Relaxed structures: TaWSe4

In TaWSe4, one Ta atom in 4 was replaced by Sc or Nb. All runs used one cell of 24 atoms, in which the atoms and the lattice relaxed.

Sc substituting for Ta in TaWSe4 (P-6m2), 1 in 4, relaxed in PBE+D3(BJ) (VASP):
{"group": "P-6m2", "cell": {"a": 6.779, "c": 12.512}, "sites": [["Sc", "1b", 0, 0, 0.5], ["Se", "2h", "1/3", "2/3", 0.37], ["Se", "2i", "2/3", "1/3", 0.1311], ["Se", "6n", 0.1667, 0.3335, 0.1313], ["Se", "6n", 0.3382, 0.1691, 0.3616], ["Ta", "3k", 0.508, 0.016, 0.5], ["W", "1a", 0, 0, 0], ["W", "3j", 0.0001, 0.5001, 0]]}

Nb substituting for Ta in TaWSe4 (P-6m2), 1 in 4, relaxed in PBE+D3(BJ) (VASP):
{"group": "P-6m2", "cell": {"a": 6.725, "c": 12.528}, "sites": [["Nb", "1b", 0, 0, 0.5], ["Se", "2h", "1/3", "2/3", 0.3661], ["Se", "2i", "2/3", "1/3", 0.1317], ["Se", "6n", 0.1667, 0.3334, 0.1318], ["Se", "6n", 0.3331, 0.1666, 0.3636], ["Ta", "3k", 0.5025, 0.005, 0.5], ["W", "1a", 0, 0, 0], ["W", "3j", 0.0001, 0.5, 0]]}
